Computed properties of BiPbSe2 (P-6m2)

This crystal was modelled from TaPbSe2 (P-6m2) by replacing Ta by Bi.

Method
The geometry is from PBEsol (VASP, 450 eV cutoff) under symmetry constraints. Values from the machine-learned potential PET-OMat-S follow a separate relaxation.

Computing times, on virtual CPUs of a shared server
Method | k-points | One run
PBEsol (VASP) | 12×12×4 | 53 s on 1 CPU
MS2 (VASP) | 12×12×4 | 5.1 min on 1 CPU
PET-OMat-S | n/a | under 1 s on 1 CPU
One run is the wall time to compute the 4-atom cell from scratch, at fixed geometry with those k-points, plus any analysis of its bands, orbitals and charges, which differs between methods.

A machine-learned potential finds that this structure, once disturbed, distorts and gains at least 176 meV per atom. The plasma energy is the unscreened one, from the bands' slopes on the Fermi surface, which was sampled on a fine grid of its own, and not on the k-mesh. It is not the plasmon's energy, which is shifted by transitions between bands. Among metals that have been measured, Drude fits to optical data mostly come within 10% of such values for simple and noble metals. They are up to about 40% lower for transition metals and their compounds, and lower still for strongly correlated ones. The mean over directions is a root mean square. Spin-orbit coupling can matter with Bi and Pb: in tests on metals with 5d elements, it lowered the plasma energy by 5% typically and 17% at most. The product ρλ of resistivity and mean free path follows from the Fermi surface alone, which was sampled on a fine grid of its own, and not on the k-mesh. It assumes one mean free path λ for all electrons, and gives neither ρ nor λ by itself. The smaller it is, the less resistivity a thin film's or wire's surfaces add. As a guide to real films it is rough: among metals that have been measured, fits to resistivity against thickness match it for some, and are larger for most, at times tenfold. The mean over directions is a harmonic one, and can be far from the value in any one direction: here the values in the basal plane and along c differ by a factor of up to 2.1. Spin-orbit coupling can matter with Bi and Pb: in tests on W and Pt, it raised ρλ by 10 to 25%.

Properties
Formation energy (eV/atom): PBEsol gives −0.111, PET-OMat-S gives −0.150
Volume per atom (Å³): PBEsol gives 31.21, PET-OMat-S gives 33.72
Drude plasma energy (mean over directions), in eV: PBEsol gives 2.79
Resistivity times mean free path, ρλ (mean over directions), in 10⁻¹⁶ Ω m²: PBEsol gives 40.5

It has no band gap in PBEsol, and the states at the Fermi level are mainly Se p and Pb p.

Stability
At 0 K, PBEsol finds a vibration that is very soft or unstable.

Structure
The crystal is hexagonal (P-6m2). Its primitive cell in extended XYZ format, in Å:
4
Lattice="3.903 0 0 -1.9515 3.3801 0 0 0 9.4631" pbc="T T T"
Se 1.951 1.127 2.893
Se 1.951 1.127 6.57
Bi 0 0 4.732
Pb 1.951 1.127 0